Relaxed structures from a DFT study of interstitial Ru in MoSi2 (P6222)

They can include metastable forms and reference structures, such as a clean host or a free molecule. Learned potentials proposed many of the starting structures, and made any amorphous part.

A periodic cell (Mo24RuSi48, charge +2), relaxed in r2SCAN:
73
Lattice="0 -7.9397 -6.5772 0 -7.9397 6.5772 -9.1679 0 -6.5772" pbc="T T T"
Si -8.005 -8.694 -11.014
Mo -8.697 -4.657 -9.908
Mo -8.024 -9.945 -8.806
Si -5.723 -8.613 -8.812
Si -8.113 -7.173 -8.831
Mo -5.696 -5.975 -8.808
Si -7.371 -4.336 -8.095
Si -6.858 -13.24 -6.677
Si -6.813 -10.63 -6.705
Si -9.142 -14.648 -6.639
Mo -9.164 -11.949 -6.604
Si -4.58 -9.261 -6.622
Mo -6.885 -7.972 -6.617
Mo -2.265 -7.968 -6.605
Si -4.531 -6.712 -6.638
Mo -4.58 -4.006 -6.595
Si -9.166 -1.351 -6.623
Si -6.823 -2.635 -6.532
Si -6.708 -5.525 -6.359
Ru -7.756 -14.262 -4.727
Si -7.977 -10.89 -4.673
Si -1.474 -4.62 -4.59
Mo -5.704 -9.931 -4.459
Si -5.644 -15.326 -4.449
Si -5.776 -12.628 -4.436
Si -3.41 -11.305 -4.436
Mo -1.148 -9.962 -4.419
Si -3.426 -8.61 -4.413
Si -8.046 -8.531 -4.397
Si -5.7 -7.347 -4.408
Si -1.073 -7.3 -4.385
Mo -8.044 -5.999 -4.385
Mo -3.49 -5.995 -4.431
Si -5.731 -4.645 -4.353
Si -8.03 -3.364 -4.404
Si -3.496 -3.34 -4.392
Mo -5.725 -2.039 -4.385
Si -5.532 -11.226 -2.35
Mo -8.02 -9.953 -2.252
Mo -3.413 -9.974 -2.251
Si -3.449 -15.28 -2.239
Mo -1.145 -13.947 -2.234
Si -3.385 -12.612 -2.244
Si -1.163 -11.293 -2.221
Si -5.695 -8.645 -2.248
Si -1.123 -8.606 -2.228
Si -8.043 -7.334 -2.204
Si -3.494 -7.339 -2.201
Mo -5.743 -6.002 -2.227
Si -3.466 -4.672 -2.187
Si -8.013 -4.647 -2.219
Si -5.746 -3.362 -2.224
Mo -3.447 -2.015 -2.21
Mo -1.375 -6.045 -2.14
Si -1.272 -3.358 -2.146
Si -2.327 -13.298 -0.111
Si -0.017 -9.26 -0.054
Mo -6.827 -8.099 -0.117
Si -2.292 -10.655 -0.034
Si -4.568 -9.302 -0.047
Mo -2.3 -8.044 0.013
Si -4.579 -6.72 -0.039
Si -0.027 -6.668 -0.045
Si -2.35 -5.315 0.003
Mo -4.609 -4.01 -0.011
Mo -0.038 -4.008 -0.003
Si -2.297 -2.698 -0.004
Mo -1.133 -9.984 2.176
Si -3.435 -8.661 2.168
Si -1.148 -7.337 2.155
Mo -3.435 -6.011 2.154
Si -1.176 -4.664 2.178
Si -1.118 -8.635 4.357

A periodic cell (Mo24RuSi48, charge +2, atomic moments summing to 1.7 μB), relaxed in r2SCAN:
73
Lattice="0 -7.9397 -6.5772 0 -7.9397 6.5772 -9.1679 0 -6.5772" pbc="T T T"
Si -8.002 -8.702 -11.019
Mo -8.714 -4.705 -9.908
Mo -8.019 -9.944 -8.808
Si -5.72 -8.614 -8.814
Si -8.094 -7.192 -8.835
Mo -5.707 -5.977 -8.811
Si -7.402 -4.341 -8.102
Si -6.861 -13.238 -6.678
Si -6.817 -10.637 -6.707
Si -9.143 -14.656 -6.639
Si -4.581 -9.262 -6.623
Mo -6.884 -7.969 -6.618
Mo -2.268 -7.973 -6.606
Si -4.529 -6.706 -6.633
Mo -4.58 -4.011 -6.593
Si -6.823 -2.637 -6.541
Si -6.709 -5.515 -6.362
Ru -7.755 -14.285 -4.734
Si -7.965 -10.9 -4.671
Si -1.477 -4.6 -4.604
Si -5.64 -15.329 -4.453
Mo -5.704 -9.929 -4.46
Si -5.79 -12.62 -4.434
Si -3.416 -11.304 -4.428
Mo -1.149 -9.962 -4.411
Si -3.422 -8.615 -4.415
Si -8.051 -8.532 -4.399
Si -5.702 -7.348 -4.408
Si -1.071 -7.299 -4.389
Mo -8.04 -6.002 -4.386
Mo -3.479 -5.999 -4.413
Si -5.728 -4.644 -4.353
Si -8.021 -3.364 -4.404
Si -3.494 -3.335 -4.394
Mo -5.721 -2.037 -4.387
Si -5.543 -11.228 -2.338
Mo -8.027 -9.957 -2.254
Si -5.691 -8.644 -2.251
Si -3.45 -15.282 -2.236
Mo -1.143 -13.948 -2.23
Si -3.387 -12.606 -2.24
Si -1.159 -11.289 -2.213
Mo -3.413 -9.974 -2.245
Si -1.118 -8.605 -2.231
Si -3.495 -7.354 -2.204
Si -8.043 -7.339 -2.203
Mo -5.741 -5.997 -2.229
Si -3.464 -4.661 -2.189
Si -8.01 -4.648 -2.221
Si -5.745 -3.362 -2.224
Mo -3.444 -2.019 -2.209
Mo -1.339 -6.043 -2.135
Si -1.253 -3.332 -2.149
Si -2.326 -13.298 -0.108
Si -0.019 -9.26 -0.054
Mo -6.822 -8.101 -0.118
Mo -0.015 -11.954 -0.035
Si -2.298 -10.661 -0.028
Si -4.569 -9.3 -0.047
Mo -2.301 -8.023 -0.002
Si -4.581 -6.71 -0.04
Si -0.017 -6.662 -0.035
Si -2.341 -5.305 0.01
Mo -4.606 -4.012 -0.011
Mo -0.04 -3.998 0.018
Si -2.301 -2.702 -0.001
Si -0.001 -1.352 -0.043
Mo -1.156 -9.969 2.164
Si -3.437 -8.65 2.16
Si -1.15 -7.332 2.153
Mo -3.439 -6.01 2.159
Si -1.175 -4.657 2.187
Si -1.117 -8.634 4.35

A periodic cell (Mo24RuSi48, charge +4), relaxed in r2SCAN:
73
Lattice="0 -7.9397 -6.5772 0 -7.9397 6.5772 -9.1679 0 -6.5772" pbc="T T T"
Si -8.007 -8.676 -11.017
Mo -8.887 -4.655 -9.945
Mo -8.016 -9.954 -8.805
Si -5.715 -8.616 -8.818
Si -8.06 -7.206 -8.837
Mo -5.716 -5.986 -8.819
Si -7.449 -4.382 -8.176
Si -6.843 -13.247 -6.679
Si -6.796 -10.628 -6.712
Si -9.141 -14.676 -6.644
Mo -9.14 -11.967 -6.576
Si -4.577 -9.258 -6.616
Mo -6.878 -7.971 -6.619
Mo -2.269 -7.967 -6.605
Si -4.544 -6.708 -6.627
Mo -4.577 -4.021 -6.598
Si -6.827 -2.664 -6.552
Si -9.164 -1.358 -6.615
Si -6.733 -5.491 -6.382
Ru -7.791 -14.209 -4.721
Si -7.901 -10.912 -4.66
Si -1.568 -4.566 -4.703
Si -5.653 -15.318 -4.455
Mo -5.691 -9.933 -4.45
Si -5.758 -12.61 -4.435
Si -3.405 -11.307 -4.422
Mo -1.14 -9.958 -4.411
Si -3.417 -8.624 -4.412
Si -8.037 -8.534 -4.393
Si -5.702 -7.346 -4.407
Si -1.085 -7.284 -4.387
Mo -8.032 -6.006 -4.386
Mo -3.481 -6.011 -4.401
Si -5.738 -4.654 -4.357
Si -8.015 -3.362 -4.403
Si -3.533 -3.323 -4.382
Mo -5.722 -2.037 -4.394
Si -3.388 -12.602 -2.252
Si -5.556 -11.23 -2.31
Mo -8.035 -9.976 -2.253
Si -3.455 -15.284 -2.236
Mo -1.131 -13.944 -2.232
Si -1.148 -11.295 -2.213
Mo -3.408 -9.979 -2.238
Si -5.691 -8.646 -2.244
Si -1.107 -8.615 -2.236
Si -3.502 -7.369 -2.203
Si -8.031 -7.336 -2.201
Mo -5.733 -6.001 -2.221
Si -8.005 -4.653 -2.221
Si -3.471 -4.667 -2.182
Si -5.74 -3.367 -2.225
Mo -3.446 -2.022 -2.201
Mo -1.29 -6.04 -2.123
Si -1.263 -3.26 -2.099
Si -2.352 -13.338 -0.152
Si -0.007 -9.269 -0.052
Mo -6.833 -8.091 -0.105
Si -2.29 -10.658 -0.04
Si -4.571 -9.302 -0.044
Mo -2.291 -8.027 -0.008
Si -4.572 -6.709 -0.033
Si -0.005 -6.672 -0.024
Si -2.326 -5.306 0.016
Mo -4.591 -4.018 -0.005
Mo -0.026 -3.996 0.018
Si -2.308 -2.695 0.024
Mo -1.124 -10.002 2.182
Si -3.436 -8.649 2.161
Si -1.142 -7.333 2.154
Mo -3.432 -6.011 2.164
Si -1.166 -4.657 2.185
Si -1.113 -8.619 4.356

A periodic cell (Mo24RuSi48), relaxed in r2SCAN:
73
Lattice="0 -7.9397 -6.5772 0 -7.9397 6.5772 -9.1679 0 -6.5772" pbc="T T T"
Si -8.059 -8.6 -10.958
Mo -8.033 -9.924 -8.78
Si -8.045 -7.292 -8.756
Si -7.994 -4.608 -8.777
Si -5.691 -8.642 -8.673
Mo -5.731 -5.955 -8.678
Si -7.276 -13.051 -6.893
Mo -4.49 -11.762 -6.628
Si -6.846 -10.565 -6.554
Si -9.142 -9.253 -6.567
Si -4.568 -9.257 -6.568
Mo -6.865 -7.951 -6.552
Mo -2.3 -7.937 -6.563
Si -9.148 -6.652 -6.57
Si -4.571 -6.652 -6.56
Si -6.887 -5.258 -6.56
Mo -9.156 -3.972 -6.562
Mo -4.59 -3.96 -6.551
Si -6.891 -2.651 -6.568
Ru -5.727 -13.882 -5.742
Si -8.018 -11.279 -4.397
Si -3.398 -11.248 -4.382
Mo -1.147 -9.922 -4.389
Si -8.043 -8.603 -4.368
Si -3.461 -8.622 -4.424
Si -5.723 -7.282 -4.361
Si -1.125 -7.291 -4.375
Mo -8.008 -5.968 -4.384
Mo -3.452 -5.938 -4.386
Si -5.737 -4.625 -4.357
Si -1.167 -4.624 -4.362
Si -8.001 -3.285 -4.427
Si -3.415 -3.307 -4.367
Mo -8.099 -13.936 -4.338
Mo -5.742 -9.894 -4.337
Mo -5.723 -2.01 -4.339
Si -5.787 -15.395 -4.148
Si -5.677 -12.381 -4.14
Si -3.336 -7.343 -2.357
Si -8.129 -4.56 -2.359
Si -3.469 -15.243 -2.203
Mo -1.139 -13.89 -2.172
Si -3.419 -12.561 -2.18
Si -1.217 -11.241 -2.192
Mo -8.063 -9.952 -2.222
Mo -3.429 -9.928 -2.203
Si -5.683 -8.588 -2.16
Si -1.079 -8.61 -2.191
Si -8.083 -7.311 -2.187
Mo -5.731 -5.956 -2.159
Mo -1.158 -5.96 -2.173
Si -3.386 -4.603 -2.185
Si -5.781 -3.322 -2.156
Si -1.159 -3.309 -2.203
Mo -3.401 -1.96 -2.224
Si -5.771 -11.206 -2.091
Si -4.208 -6.847 -0.304
Mo -6.962 -8.078 -0.057
Si -0.042 -14.637 0.014
Si -2.309 -13.197 0.006
Mo -0.076 -11.851 -0.001
Si -2.312 -10.597 0.012
Si -4.612 -9.299 0.024
Mo -2.209 -7.999 -0.001
Si -2.258 -5.22 0.012
Si -2.276 -2.642 -0.015
Si -0.013 -1.328 -0.015
Mo -1.147 -9.922 2.174
Si -3.443 -8.569 2.182
Si -1.126 -7.285 2.215
Mo -3.357 -5.916 2.24
Si -1.169 -4.619 2.201
Si -1.137 -8.603 4.375

A periodic cell (Mo24RuSi48, charge -2), relaxed in r2SCAN:
73
Lattice="0 -7.9397 -6.5772 0 -7.9397 6.5772 -9.1679 0 -6.5772" pbc="T T T"
Si -7.656 -8.579 -10.697
Si -7.958 -4.606 -8.764
Mo -7.988 -9.942 -8.713
Si -5.699 -8.578 -8.748
Si -8.06 -7.247 -8.729
Mo -5.688 -5.93 -8.735
Si -8.974 -14.257 -6.85
Mo -2.417 -8.025 -6.663
Si -6.803 -13.186 -6.582
Mo -4.585 -11.909 -6.559
Si -6.856 -10.612 -6.566
Si -4.608 -9.245 -6.595
Mo -6.883 -7.928 -6.569
Si -9.164 -6.653 -6.563
Si -4.577 -6.661 -6.588
Si -6.869 -5.255 -6.573
Si -6.883 -2.615 -6.567
Mo -4.583 -3.97 -6.543
Ru 0.001 -7.939 -5.479
Si -5.653 -15.162 -4.393
Si -7.986 -11.274 -4.379
Mo -5.734 -9.915 -4.396
Si -3.518 -8.655 -4.388
Si -8.037 -8.59 -4.401
Si -5.718 -7.275 -4.398
Mo -8.023 -5.945 -4.393
Mo -3.476 -5.943 -4.383
Si -1.126 -4.677 -4.406
Si -5.784 -4.588 -4.389
Si -8.045 -3.261 -4.408
Si -3.387 -3.349 -4.39
Mo -5.695 -1.996 -4.385
Mo -7.897 -13.816 -4.3
Si -5.733 -12.543 -4.347
Si -3.439 -11.277 -4.35
Mo -1.276 -10.002 -4.302
Si -1.512 -7.296 -4.125
Si -3.495 -15.243 -2.204
Mo -1.163 -13.874 -2.249
Si -3.432 -12.577 -2.161
Si -1.215 -11.274 -2.186
Si -5.742 -11.243 -2.161
Mo -3.486 -9.951 -2.159
Mo -8.012 -9.947 -2.247
Si -5.679 -8.577 -2.203
Si -1.115 -8.631 -2.153
Si -8.018 -7.315 -2.241
Si -3.473 -7.304 -2.172
Mo -5.687 -5.917 -2.239
Si -7.967 -4.592 -2.228
Si -3.443 -4.619 -2.195
Si -5.73 -3.324 -2.195
Si -1.207 -3.35 -2.229
Mo -3.487 -2.023 -2.24
Mo -1.186 -5.941 -2.136
Si -0.199 -1.623 -0.273
Mo -6.751 -7.856 -0.087
Si -2.286 -13.263 0.009
Mo -0.001 -11.862 -0.012
Si -2.299 -10.624 0.005
Si -4.591 -9.219 -0.012
Si -0.005 -9.225 0.012
Mo -2.285 -7.95 0.008
Si -4.56 -6.634 -0.02
Si -2.313 -5.267 0.012
Mo -0.001 -4.019 -0.015
Si -2.368 -2.695 -0.006
Mo -1.148 -9.931 2.184
Si -3.452 -8.603 2.179
Si -1.132 -7.29 2.174
Mo -3.439 -5.965 2.182
Si -1.184 -4.603 2.2
Si -1.156 -8.567 4.335

A periodic cell (Mo24RuSi48, charge -4), relaxed in r2SCAN:
73
Lattice="0 -7.9397 -6.5772 0 -7.9397 6.5772 -9.1679 0 -6.5772" pbc="T T T"
Ru -9.163 -8.008 -12.113
Si -7.682 -8.576 -10.687
Mo -7.987 -9.939 -8.7
Si -5.697 -8.579 -8.745
Si -8.054 -7.222 -8.718
Mo -5.712 -5.921 -8.726
Si -8.001 -4.563 -8.736
Si -8.982 -14.264 -6.841
Mo -2.423 -8.024 -6.689
Si -6.803 -13.191 -6.589
Mo -9.165 -11.866 -6.584
Mo -4.587 -11.924 -6.559
Si -6.847 -10.616 -6.571
Si -4.588 -9.25 -6.603
Mo -6.882 -7.924 -6.576
Si -4.572 -6.661 -6.587
Si -6.899 -5.243 -6.561
Si -6.921 -2.62 -6.589
Mo -4.598 -3.972 -6.537
Si -5.674 -15.168 -4.398
Si -7.966 -11.273 -4.403
Mo -5.682 -9.931 -4.427
Si -3.488 -8.659 -4.399
Si -8.017 -8.551 -4.429
Si -5.707 -7.278 -4.4
Mo -7.987 -5.962 -4.367
Mo -3.454 -5.941 -4.384
Si -1.134 -4.652 -4.396
Si -5.778 -4.589 -4.388
Si -8.043 -3.262 -4.38
Si -3.385 -3.346 -4.384
Mo -5.71 -1.988 -4.387
Mo -7.915 -13.826 -4.309
Si -5.738 -12.553 -4.34
Si -3.456 -11.268 -4.348
Mo -1.293 -10.002 -4.27
Si -1.47 -7.298 -4.148
Mo -8.006 -9.848 -2.389
Si -8.03 -7.3 -2.252
Si -3.498 -15.245 -2.204
Mo -1.174 -13.86 -2.245
Si -3.448 -12.573 -2.158
Si -1.219 -11.279 -2.175
Si -5.769 -11.228 -2.174
Si -5.673 -8.572 -2.225
Si -1.118 -8.618 -2.151
Si -3.473 -7.301 -2.183
Mo -5.668 -5.912 -2.237
Mo -1.173 -5.922 -2.151
Si -7.966 -4.597 -2.223
Si -3.422 -4.611 -2.19
Si -5.72 -3.326 -2.196
Si -1.126 -3.312 -2.181
Mo -3.484 -2.024 -2.24
Mo -3.494 -9.95 -2.144
Si -0.126 -1.734 -0.34
Mo -6.753 -7.859 -0.104
Si -2.292 -13.268 0.005
Si -2.307 -10.629 0.007
Si -4.606 -9.218 -0.014
Si -0.006 -9.213 0.013
Mo -2.288 -7.941 0.005
Si 0 -6.654 0.032
Si -4.561 -6.631 -0.025
Si -2.33 -5.275 0.025
Si -2.337 -2.714 0.007
Mo -0.092 -4.091 0.163
Mo -1.16 -9.921 2.16
Si -3.454 -8.607 2.182
Si -1.138 -7.286 2.182
Mo -3.468 -5.976 2.197
Si -1.223 -4.619 2.234
Si -1.101 -8.569 4.34

A periodic cell (Mo24RuSi48, charge -3, atomic moments summing to 0.8 μB), relaxed in r2SCAN:
73
Lattice="0 -7.9397 -6.5772 0 -7.9397 6.5772 -9.1679 0 -6.5772" pbc="T T T"
Ru -9.164 -7.955 -12.077
Si -7.666 -8.574 -10.692
Si -7.969 -4.592 -8.751
Mo -7.986 -9.941 -8.708
Si -5.699 -8.577 -8.747
Si -8.055 -7.235 -8.721
Mo -5.697 -5.924 -8.732
Si -8.981 -14.252 -6.85
Mo -2.424 -8.024 -6.674
Si -6.803 -13.188 -6.585
Mo -9.164 -11.858 -6.58
Mo -4.586 -11.917 -6.56
Si -6.852 -10.614 -6.565
Si -4.602 -9.246 -6.599
Mo -6.886 -7.931 -6.568
Si -9.166 -6.658 -6.554
Si -4.577 -6.662 -6.59
Si -6.881 -5.253 -6.568
Si -6.894 -2.611 -6.578
Mo -4.588 -3.97 -6.542
Si -5.662 -15.162 -4.397
Si -7.975 -11.273 -4.383
Mo -5.706 -9.923 -4.406
Si -3.503 -8.66 -4.397
Si -8.026 -8.582 -4.406
Si -5.712 -7.279 -4.398
Mo -8.007 -5.954 -4.385
Mo -3.467 -5.943 -4.385
Si -1.13 -4.67 -4.402
Si -5.782 -4.589 -4.39
Si -8.041 -3.263 -4.403
Si -3.388 -3.349 -4.389
Mo -5.702 -1.992 -4.386
Mo -7.905 -13.817 -4.301
Si -5.732 -12.548 -4.343
Si -3.442 -11.274 -4.348
Mo -1.276 -10.004 -4.291
Si -1.498 -7.298 -4.131
Mo -1.166 -13.863 -2.257
Mo -8.012 -9.904 -2.297
Si -3.495 -15.24 -2.204
Si -3.434 -12.575 -2.162
Si -1.215 -11.278 -2.183
Si -5.754 -11.238 -2.168
Mo -3.486 -9.951 -2.155
Si -5.678 -8.577 -2.211
Si -1.116 -8.63 -2.151
Si -8.03 -7.311 -2.244
Si -3.473 -7.307 -2.176
Mo -5.68 -5.915 -2.239
Si -7.969 -4.595 -2.227
Si -3.438 -4.617 -2.194
Si -5.728 -3.324 -2.195
Si -1.189 -3.337 -2.215
Mo -3.487 -2.023 -2.241
Mo -1.184 -5.938 -2.139
Si -0.183 -1.66 -0.287
Mo -6.749 -7.858 -0.095
Si -2.289 -13.268 0.004
Si -2.299 -10.627 0.007
Si -4.596 -9.219 -0.014
Si -0.004 -9.22 0.016
Mo -2.286 -7.95 0.011
Si -4.56 -6.634 -0.023
Si -2.32 -5.269 0.016
Mo -0.04 -4.048 0.042
Si -2.364 -2.699 -0.003
Mo -1.155 -9.929 2.179
Si -3.454 -8.603 2.181
Si -1.133 -7.29 2.178
Mo -3.449 -5.968 2.186
Si -1.191 -4.609 2.204
Si -1.129 -8.566 4.34

A periodic cell (Mo24RuSi48, charge -1, atomic moments summing to 0.9 μB), relaxed in r2SCAN:
73
Lattice="0 -7.9397 -6.5772 0 -7.9397 6.5772 -9.1679 0 -6.5772" pbc="T T T"
Si -8.063 -8.595 -10.961
Mo -8.033 -9.928 -8.781
Si -8.046 -7.295 -8.752
Si -8 -4.607 -8.778
Si -5.694 -8.65 -8.67
Mo -5.731 -5.955 -8.678
Si -7.259 -13.066 -6.889
Mo -4.495 -11.759 -6.636
Si -6.846 -10.575 -6.553
Si -9.143 -9.256 -6.564
Si -4.565 -9.259 -6.57
Mo -6.866 -7.955 -6.551
Mo -2.298 -7.938 -6.565
Si -9.151 -6.656 -6.571
Si -4.57 -6.653 -6.564
Si -6.888 -5.256 -6.564
Mo -9.158 -3.972 -6.563
Mo -4.59 -3.954 -6.551
Si -6.893 -2.651 -6.571
Ru -5.728 -13.892 -5.703
Si -8.014 -11.282 -4.399
Si -3.396 -11.252 -4.385
Mo -1.147 -9.923 -4.388
Si -8.047 -8.601 -4.369
Si -3.458 -8.621 -4.426
Si -5.721 -7.28 -4.367
Si -1.129 -7.286 -4.374
Mo -8.017 -5.967 -4.394
Mo -3.446 -5.94 -4.394
Si -5.74 -4.627 -4.364
Si -1.162 -4.629 -4.362
Si -8.003 -3.288 -4.427
Si -3.412 -3.309 -4.369
Mo -8.113 -13.931 -4.318
Mo -5.737 -9.888 -4.342
Mo -5.728 -2.017 -4.345
Si -5.792 -15.411 -4.137
Si -5.67 -12.373 -4.136
Si -3.343 -7.345 -2.355
Si -8.122 -4.564 -2.354
Si -3.465 -15.244 -2.203
Mo -1.134 -13.889 -2.164
Si -3.417 -12.558 -2.176
Si -1.213 -11.241 -2.188
Mo -8.069 -9.957 -2.227
Mo -3.431 -9.925 -2.204
Si -5.689 -8.585 -2.163
Si -1.082 -8.61 -2.188
Si -8.077 -7.304 -2.187
Mo -5.733 -5.956 -2.187
Mo -1.162 -5.961 -2.164
Si -3.39 -4.611 -2.184
Si -5.776 -3.326 -2.161
Si -1.161 -3.311 -2.203
Mo -3.397 -1.957 -2.228
Si -5.77 -11.201 -2.093
Si -4.207 -6.803 -0.307
Mo -6.961 -8.086 -0.065
Si -0.029 -14.64 0.014
Si -2.306 -13.193 0.005
Mo -0.071 -11.854 -0.001
Si -2.313 -10.593 0.014
Si -4.61 -9.279 0.023
Mo -2.213 -7.995 0
Si -2.264 -5.213 0.014
Si -2.28 -2.641 -0.018
Si -0.01 -1.33 -0.018
Mo -1.148 -9.922 2.176
Si -3.447 -8.567 2.18
Si -1.131 -7.28 2.215
Si -1.166 -4.624 2.205
Mo -3.349 -5.922 2.257
Si -1.136 -8.6 4.376

A periodic cell (Mo24RuSi48, charge +1, atomic moments summing to 0.8 μB), relaxed in r2SCAN:
73
Lattice="0 -7.9397 -6.5772 0 -7.9397 6.5772 -9.1679 0 -6.5772" pbc="T T T"
Si -8 -8.708 -11.019
Mo -8.645 -4.696 -9.92
Mo -8.019 -9.938 -8.811
Si -5.721 -8.613 -8.811
Si -8.115 -7.178 -8.832
Mo -5.698 -5.975 -8.803
Si -7.399 -4.34 -8.082
Si -6.869 -13.23 -6.669
Si -6.823 -10.636 -6.706
Si -9.138 -14.638 -6.63
Si -4.581 -9.263 -6.624
Mo -6.886 -7.97 -6.615
Mo -2.264 -7.969 -6.607
Si -4.528 -6.71 -6.637
Mo -4.581 -4.005 -6.593
Si -6.823 -2.637 -6.536
Si -6.702 -5.523 -6.357
Ru -7.731 -14.303 -4.725
Si -7.988 -10.9 -4.68
Si -1.453 -4.615 -4.576
Si -5.631 -15.336 -4.451
Mo -5.704 -9.93 -4.462
Si -5.787 -12.627 -4.431
Si -3.417 -11.303 -4.433
Mo -1.153 -9.959 -4.411
Si -3.424 -8.608 -4.414
Si -8.052 -8.535 -4.401
Si -5.701 -7.347 -4.407
Si -1.068 -7.301 -4.388
Mo -8.042 -6.001 -4.384
Mo -3.486 -5.993 -4.431
Si -5.726 -4.642 -4.351
Si -8.025 -3.365 -4.402
Si -3.485 -3.339 -4.393
Mo -5.722 -2.04 -4.382
Si -5.548 -11.227 -2.344
Mo -8.021 -9.952 -2.259
Si -5.691 -8.644 -2.251
Si -3.447 -15.278 -2.238
Mo -1.148 -13.95 -2.233
Si -3.39 -12.61 -2.24
Si -1.167 -11.287 -2.219
Mo -3.418 -9.972 -2.249
Si -1.124 -8.602 -2.228
Si -8.046 -7.338 -2.202
Si -3.489 -7.336 -2.204
Mo -5.745 -5.998 -2.228
Si -3.461 -4.667 -2.189
Si -8.013 -4.645 -2.22
Si -5.747 -3.361 -2.223
Si -1.251 -3.37 -2.161
Mo -3.444 -2.016 -2.211
Mo -1.37 -6.042 -2.14
Si -2.319 -13.283 -0.102
Mo -0.029 -11.937 -0.058
Si -0.021 -9.258 -0.056
Mo -6.821 -8.114 -0.123
Si -2.299 -10.657 -0.029
Si -4.569 -9.303 -0.048
Mo -2.303 -8.034 0.008
Si -4.581 -6.717 -0.043
Si -0.027 -6.661 -0.043
Si -2.35 -5.305 0.006
Mo -4.614 -4.006 -0.014
Mo -0.051 -4 0.022
Si -2.295 -2.702 -0.009
Si -0.001 -1.351 -0.045
Mo -1.152 -9.969 2.171
Si -3.434 -8.657 2.166
Si -1.151 -7.333 2.153
Mo -3.438 -6.011 2.154
Si -1.179 -4.659 2.186
Si -1.118 -8.636 4.352

A periodic cell (Mo24RuSi48, charge +3, atomic moments summing to 0.9 μB), relaxed in r2SCAN:
73
Lattice="0 -7.9397 -6.5772 0 -7.9397 6.5772 -9.1679 0 -6.5772" pbc="T T T"
Si -8.005 -8.689 -11.014
Mo -8.77 -4.655 -9.917
Mo -8.022 -9.95 -8.804
Si -5.721 -8.615 -8.815
Si -8.089 -7.189 -8.833
Mo -5.707 -5.979 -8.814
Si -7.397 -4.351 -8.119
Si -6.852 -13.245 -6.681
Si -6.804 -10.632 -6.71
Si -9.144 -14.663 -6.642
Mo -9.154 -11.959 -6.587
Si -4.58 -9.26 -6.62
Mo -6.883 -7.972 -6.618
Mo -2.269 -7.968 -6.604
Si -4.534 -6.709 -6.634
Mo -4.579 -4.013 -6.596
Si -9.167 -1.353 -6.62
Si -6.826 -2.644 -6.539
Si -6.714 -5.515 -6.366
Ru -7.773 -14.244 -4.728
Si -7.949 -10.884 -4.673
Si -1.507 -4.605 -4.626
Si -5.65 -15.323 -4.451
Mo -5.7 -9.932 -4.457
Si -5.775 -12.619 -4.438
Si -3.408 -11.307 -4.43
Mo -1.144 -9.963 -4.417
Si -3.423 -8.617 -4.414
Si -8.042 -8.526 -4.393
Si -5.701 -7.347 -4.409
Si -1.077 -7.298 -4.387
Mo -8.039 -6.002 -4.387
Mo -3.484 -6.003 -4.414
Si -5.732 -4.647 -4.355
Si -8.024 -3.363 -4.404
Si -3.507 -3.334 -4.393
Mo -5.723 -2.038 -4.391
Si -5.538 -11.229 -2.337
Mo -8.03 -9.963 -2.253
Si -3.452 -15.283 -2.238
Mo -1.14 -13.945 -2.23
Si -3.385 -12.608 -2.245
Si -1.157 -11.294 -2.218
Mo -3.411 -9.976 -2.247
Si -5.694 -8.646 -2.247
Si -1.116 -8.61 -2.232
Si -3.497 -7.355 -2.202
Si -8.04 -7.333 -2.202
Mo -5.737 -6.001 -2.226
Si -3.468 -4.666 -2.186
Si -8.01 -4.649 -2.22
Si -5.743 -3.364 -2.226
Mo -3.447 -2.019 -2.208
Mo -1.338 -6.044 -2.136
Si -1.271 -3.316 -2.127
Si -2.336 -13.312 -0.123
Si -0.014 -9.262 -0.053
Mo -6.829 -8.093 -0.111
Si -2.292 -10.658 -0.035
Si -4.569 -9.301 -0.046
Mo -2.296 -8.032 0.001
Si -4.577 -6.713 -0.036
Si -0.017 -6.666 -0.037
Si -2.34 -5.312 0.008
Mo -4.601 -4.014 -0.008
Mo -0.034 -4.002 0.005
Si -2.304 -2.697 0.007
Mo -1.131 -9.99 2.176
Si -3.435 -8.655 2.163
Si -1.147 -7.335 2.155
Mo -3.436 -6.012 2.16
Si -1.172 -4.662 2.182
Si -1.117 -8.629 4.357
